Relaxed structures: CeCu2Ge2

In CeCu2Ge2, every Ce atom was replaced by Ca, Y or La. Each began in the structure of CeCu2Ge2, and the atoms and the lattice relaxed within its symmetry.

CaCu2Ge2 (I4/mmm), held on the lattice of CeCu2Ge2, relaxed in PBEsol (VASP):
{"group": "I4/mmm", "cell": {"a": 4.104, "c": 10.003}, "sites": [["Ca", "2a", 0, 0, 0], ["Cu", "4d", 0, 0.5, 0.25], ["Ge", "4e", 0, 0, 0.3769]]}
